Relaxed structures: SrPd2Ge2

In SrPd2Ge2, one Ge atom in 10 was replaced by Si, Ga or As. All runs used one cell of 25 atoms, in which the atoms and the lattice relaxed.

Si substituting for Ge in SrPd2Ge2 (I4/mmm), 1 in 10, relaxed in r2SCAN (VASP):
{"group": "I4", "cell": {"a": 9.81, "c": 10.27}, "sites": [["Ge", "2a", 0, 0, 0.6197], ["Ge", "8c", 0.101, 0.6997, 0.1303], ["Ge", "8c", 0.1015, 0.7001, 0.8705], ["Pd", "4b", 0, 0.5, 0.2502], ["Pd", "8c", 0.0969, 0.1944, 0.2535], ["Pd", "8c", 0.098, 0.1981, 0.7487], ["Si", "2a", 0, 0, 0.3676], ["Sr", "2a", 0, 0, 0.0001], ["Sr", "8c", 0.1011, 0.6989, 0.5]]}

Si substituting for Ge in SrPd2Ge2 (I4/mmm), 1 in 10, relaxed in PBEsol (GPAW):
{"group": "I4", "cell": {"a": 9.731, "c": 10.196}, "sites": [["Ge", "2a", 0, 0, 0.6196], ["Ge", "8c", 0.1008, 0.6998, 0.1294], ["Ge", "8c", 0.1013, 0.7001, 0.8715], ["Pd", "4b", 0, 0.5, 0.2504], ["Pd", "8c", 0.0974, 0.1952, 0.2533], ["Pd", "8c", 0.0982, 0.1982, 0.7487], ["Si", "2a", 0, 0, 0.3684], ["Sr", "2a", 0, 0, 0.0001], ["Sr", "8c", 0.1009, 0.6991, 0.5]]}

Ga substituting for Ge in SrPd2Ge2 (I4/mmm), 1 in 10, relaxed in r2SCAN (VASP):
{"group": "I4", "cell": {"a": 9.818, "c": 10.345}, "sites": [["Ga", "2a", 0, 0, 0.3614], ["Ge", "2a", 0, 0, 0.6271], ["Ge", "8c", 0.0992, 0.7007, 0.8729], ["Ge", "8c", 0.1016, 0.6993, 0.1304], ["Pd", "4b", 0, 0.5, 0.2508], ["Pd", "8c", 0.0992, 0.1984, 0.7507], ["Pd", "8c", 0.1014, 0.2052, 0.2482], ["Sr", "2a", 0, 0, 0.0021], ["Sr", "8c", 0.0992, 0.7002, 0.4998]]}

Ga substituting for Ge in SrPd2Ge2 (I4/mmm), 1 in 10, relaxed in PBEsol (GPAW):
{"group": "I4", "cell": {"a": 9.743, "c": 10.267}, "sites": [["Ga", "2a", 0, 0, 0.3627], ["Ge", "2a", 0, 0, 0.6265], ["Ge", "8c", 0.099, 0.7006, 0.8732], ["Ge", "8c", 0.1015, 0.6994, 0.1299], ["Pd", "4b", 0, 0.5, 0.2508], ["Pd", "8c", 0.0994, 0.1983, 0.7507], ["Pd", "8c", 0.1015, 0.2052, 0.2482], ["Sr", "2a", 0, 0, 0.0022], ["Sr", "8c", 0.0992, 0.7003, 0.4998]]}

As substituting for Ge in SrPd2Ge2 (I4/mmm), 1 in 10, relaxed in r2SCAN (VASP):
{"group": "I4", "cell": {"a": 9.849, "c": 10.268}, "sites": [["As", "2a", 0, 0, 0.3807], ["Ge", "2a", 0, 0, 0.6393], ["Ge", "8c", 0.0976, 0.7003, 0.127], ["Ge", "8c", 0.0997, 0.6995, 0.8693], ["Pd", "4b", 0, 0.5, 0.2488], ["Pd", "8c", 0.1011, 0.199, 0.2492], ["Pd", "8c", 0.1026, 0.2039, 0.7504], ["Sr", "2a", 0, 0, 0.999], ["Sr", "8c", 0.0996, 0.7021, 0.4999]]}

As substituting for Ge in SrPd2Ge2 (I4/mmm), 1 in 10, relaxed in PBEsol (GPAW):
{"group": "I4", "cell": {"a": 9.775, "c": 10.183}, "sites": [["As", "2a", 0, 0, 0.3809], ["Ge", "2a", 0, 0, 0.6389], ["Ge", "8c", 0.0973, 0.7002, 0.1266], ["Ge", "8c", 0.1, 0.6994, 0.8696], ["Pd", "4b", 0, 0.5, 0.2489], ["Pd", "8c", 0.1009, 0.1978, 0.2495], ["Pd", "8c", 0.1025, 0.2041, 0.7503], ["Sr", "2a", 0, 0, 0.9988], ["Sr", "8c", 0.0997, 0.7018, 0.5]]}
